Relaxed structures: Fe2PtNi9

Films of Fe2PtNi9 with (0001) faces were cut to different thicknesses. Each has the bulk's composition, and bare surfaces. Indices refer to the conventional cell of the ordered crystal (P-3m1). On the cubic axes of the simpler crystal in which Fe and Pt aren't told apart, (0001) is of the type {111}. The in-plane lattice was held at the bulk's, and all atoms relaxed.

The (0001) surface of Fe2PtNi9 (P-3m1), 6.2 Å film, spin-polarized, relaxed in PBE (VASP):
12
Lattice="5.0727 0 0 -2.5364 4.3931 0 0 0 17.2047" pbc="T T F"
Ni 0 1.479 6.544
Fe 2.536 1.464 6.535
Ni -1.255 3.653 6.544
Ni 1.255 3.653 6.544
Pt 0 0 8.602
Ni 2.536 0 8.602
Ni -1.268 2.197 8.602
Ni 1.268 2.197 8.602
Ni 1.281 0.74 10.66
Ni 3.792 0.74 10.66
Fe 0 2.929 10.669
Ni 2.536 2.914 10.66

The (0001) surface of Fe2PtNi9 (P-3m1), 12.4 Å film, spin-polarized, relaxed in PBE (VASP):
24
Lattice="5.0727 0 0 -2.5364 4.3931 0 0 0 23.4001" pbc="T T F"
Ni 0 1.491 6.538
Ni -1.245 3.648 6.538
Ni 1.245 3.648 6.538
Fe 2.536 1.464 6.55
Pt 0 0 8.566
Ni -1.267 2.197 8.612
Ni 1.267 2.197 8.612
Ni 0 4.392 8.612
Ni 1.282 0.74 10.699
Ni 3.791 0.74 10.699
Fe 0 2.929 10.699
Ni 2.536 2.913 10.699
Ni 0 1.48 12.701
Fe 2.536 1.464 12.701
Ni -1.255 3.653 12.701
Ni 1.255 3.653 12.701
Pt 0 0 14.834
Ni 2.536 0.001 14.788
Ni 1.269 2.196 14.788
Ni 3.804 2.196 14.788
Fe 0 2.929 16.85
Ni 1.291 0.746 16.862
Ni 3.781 0.746 16.862
Ni 2.536 2.902 16.862

The (0001) surface of Fe2PtNi9 (P-3m1), 18.6 Å film, spin-polarized, relaxed in PBE (VASP):
36
Lattice="5.0727 0 0 -2.5364 4.3931 0 0 0 29.5955" pbc="T T F"
Ni 0 1.491 6.535
Fe 2.536 1.464 6.547
Ni -1.245 3.648 6.535
Ni 1.245 3.648 6.535
Pt 0 0 8.562
Ni 2.536 0 8.608
Ni -1.268 2.196 8.608
Ni 1.268 2.196 8.608
Ni 1.282 0.74 10.694
Ni 3.791 0.74 10.694
Fe 0 2.929 10.698
Ni 2.536 2.913 10.694
Ni 0 1.483 12.692
Fe 2.536 1.464 12.712
Ni -1.252 3.651 12.692
Ni 1.252 3.651 12.692
Pt 0 0 14.798
Ni 2.536 0 14.798
Ni -1.268 2.197 14.798
Ni 1.268 2.197 14.798
Ni 1.285 0.742 16.903
Ni 3.788 0.742 16.903
Fe 0 2.929 16.884
Ni 2.536 2.91 16.903
Ni 0 1.48 18.901
Fe 2.536 1.464 18.898
Ni -1.254 3.653 18.901
Ni 1.254 3.653 18.901
Pt 0 0 21.033
Ni 2.536 0 20.987
Ni -1.268 2.197 20.987
Ni 1.268 2.197 20.987
Fe 0 2.929 23.048
Ni 1.291 0.745 23.061
Ni 3.782 0.745 23.061
Ni 2.536 2.902 23.061
